Cubic CuNi2S4 from first principles

This crystal was modelled from CuCo2S4 (Fd-3m) by replacing Co by Ni.

We optimised the atoms and lattice with plane-wave PBE in VASP, keeping the symmetry. For comparison we relaxed it with the machine-learned potential SevenNet-0 and r2SCAN (VASP).

Computing times, on virtual CPUs of a shared server
Method | k-points | One run
PBE (VASP) | 6×6×6 | 3.7 min on 1 CPU
r2SCAN (VASP) | 6×6×6 | 4.3 min on 12 CPUs
SevenNet-0 | n/a | under 1 s on 1 CPU
One run is the wall time to compute the 14-atom cell from scratch, at fixed geometry with those k-points, plus any analysis of its bands, orbitals and charges, which differs between methods.

The density of states is a broadened average over interpolated bands, and can be 20% or more from the value at the Fermi level itself. The properties listed below are for a state with no moment on Ni. The formation energy's elemental references include the S8 molecule.

Property | Method and value
Formation energy (eV/atom) | PBE gives −0.306, SevenNet-0 gives −0.302
Volume per atom (Å³) | PBE gives 15.78, SevenNet-0 gives 15.52, r2SCAN gives 15.42
Bulk modulus (GPa) | SevenNet-0 gives 110
Density of states within 0.4 eV of E_F (states/eV per atom) | PBE gives 0.60, r2SCAN gives 0.55

It has no band gap in PBE, and the states at the Fermi level are mainly Ni d and S p.

At 0 K, SevenNet-0 finds no imaginary vibration at the zone centre.

The crystal is cubic (Fd-3m). Its primitive cell in POSCAR format:
CuNi2S4
1.0
0 4.7984 4.7984
4.7984 0 4.7984
4.7984 4.7984 0
S Ni Cu
8 4 2
Direct
0.8869 0.3393 0.8869
0.3631 0.3631 0.9107
0.3631 0.3631 0.3631
0.9107 0.3631 0.3631
0.8869 0.8869 0.8869
0.3393 0.8869 0.8869
0.3631 0.9107 0.3631
0.8869 0.8869 0.3393
0.125 0.625 0.125
0.125 0.125 0.625
0.125 0.125 0.125
0.625 0.125 0.125
0.75 0.75 0.75
0.5 0.5 0.5